Relaxed structures: Sc3Pd2Ag

In Sc3Pd2Ag, every Pd atom was replaced by Ni, Pt or Au. Each began in the structure of Sc3Pd2Ag, and the atoms and the lattice relaxed within its symmetry.

Sc3Pd2Ag (P4/mmm), relaxed in PBEsol (VASP):
{"group": "P4/mmm", "cell": {"a": 3.297, "c": 9.982}, "sites": [["Ag", "1d", 0.5, 0.5, 0.5], ["Pd", "2h", 0.5, 0.5, 0.1617], ["Sc", "1a", 0, 0, 0], ["Sc", "2g", 0, 0, 0.3214]]}

Sc3Pd2Ag (P4/mmm), relaxed in r2SCAN+rVV10 (VASP):
{"group": "P4/mmm", "cell": {"a": 3.318, "c": 10.04}, "sites": [["Ag", "1d", 0.5, 0.5, 0.5], ["Pd", "2h", 0.5, 0.5, 0.1618], ["Sc", "1a", 0, 0, 0], ["Sc", "2g", 0, 0, 0.3216]]}

Sc3Pd2Ag (P4/mmm), relaxed in mBEEF (VASP):
{"group": "P4/mmm", "cell": {"a": 3.332, "c": 10.075}, "sites": [["Ag", "1d", 0.5, 0.5, 0.5], ["Pd", "2h", 0.5, 0.5, 0.1619], ["Sc", "1a", 0, 0, 0], ["Sc", "2g", 0, 0, 0.3226]]}

Sc3Ni2Ag (P4/mmm), relaxed in PBEsol (VASP):
{"group": "P4/mmm", "cell": {"a": 3.166, "c": 9.925}, "sites": [["Ag", "1d", 0.5, 0.5, 0.5], ["Ni", "2h", 0.5, 0.5, 0.1566], ["Sc", "1a", 0, 0, 0], ["Sc", "2g", 0, 0, 0.3085]]}

Sc3Ni2Ag (P4/mmm), relaxed in mBEEF (VASP):
{"group": "P4/mmm", "cell": {"a": 3.204, "c": 10.004}, "sites": [["Ag", "1d", 0.5, 0.5, 0.5], ["Ni", "2h", 0.5, 0.5, 0.1569], ["Sc", "1a", 0, 0, 0], ["Sc", "2g", 0, 0, 0.3099]]}

Sc3Pt2Ag (P4/mmm), relaxed in PBEsol (VASP):
{"group": "P4/mmm", "cell": {"a": 3.294, "c": 9.961}, "sites": [["Ag", "1d", 0.5, 0.5, 0.5], ["Pt", "2h", 0.5, 0.5, 0.1619], ["Sc", "1a", 0, 0, 0], ["Sc", "2g", 0, 0, 0.3188]]}

Sc3Pt2Ag (P4/mmm), relaxed in mBEEF (VASP):
{"group": "P4/mmm", "cell": {"a": 3.315, "c": 10.056}, "sites": [["Ag", "1d", 0.5, 0.5, 0.5], ["Pt", "2h", 0.5, 0.5, 0.161], ["Sc", "1a", 0, 0, 0], ["Sc", "2g", 0, 0, 0.3176]]}

Sc3Au2Ag (P4/mmm), relaxed in PBEsol (VASP):
{"group": "P4/mmm", "cell": {"a": 3.373, "c": 10.052}, "sites": [["Ag", "1d", 0.5, 0.5, 0.5], ["Au", "2h", 0.5, 0.5, 0.1668], ["Sc", "1a", 0, 0, 0], ["Sc", "2g", 0, 0, 0.3298]]}

Sc3Au2Ag (P4/mmm), relaxed in r2SCAN+rVV10 (VASP):
{"group": "P4/mmm", "cell": {"a": 3.392, "c": 10.113}, "sites": [["Ag", "1d", 0.5, 0.5, 0.5], ["Au", "2h", 0.5, 0.5, 0.1668], ["Sc", "1a", 0, 0, 0], ["Sc", "2g", 0, 0, 0.3297]]}

Sc3Au2Ag (P4/mmm), relaxed in mBEEF (VASP):
{"group": "P4/mmm", "cell": {"a": 3.391, "c": 10.181}, "sites": [["Ag", "1d", 0.5, 0.5, 0.5], ["Au", "2h", 0.5, 0.5, 0.166], ["Sc", "1a", 0, 0, 0], ["Sc", "2g", 0, 0, 0.3285]]}

Sc3Ni2Ag (P4/mmm), held on the lattice of Sc3Pd2Ag, relaxed in r2SCAN (VASP):
{"group": "P4/mmm", "cell": {"a": 3.33, "c": 10.077}, "sites": [["Ag", "1d", 0.5, 0.5, 0.5], ["Ni", "2h", 0.5, 0.5, 0.1571], ["Sc", "1a", 0, 0, 0], ["Sc", "2g", 0, 0, 0.3086]]}

Sc3Ni2Ag (P4/mmm), held on the lattice of Sc3Pd2Ag, relaxed in PBEsol (VASP):
{"group": "P4/mmm", "cell": {"a": 3.299, "c": 9.973}, "sites": [["Ag", "1d", 0.5, 0.5, 0.5], ["Ni", "2h", 0.5, 0.5, 0.1578], ["Sc", "1a", 0, 0, 0], ["Sc", "2g", 0, 0, 0.3091]]}

Sc3Ni2Ag (P4/mmm), held on the lattice of Sc3Pd2Ag, relaxed in mBEEF (VASP):
{"group": "P4/mmm", "cell": {"a": 3.332, "c": 10.064}, "sites": [["Ag", "1d", 0.5, 0.5, 0.5], ["Ni", "2h", 0.5, 0.5, 0.1572], ["Sc", "1a", 0, 0, 0], ["Sc", "2g", 0, 0, 0.3102]]}
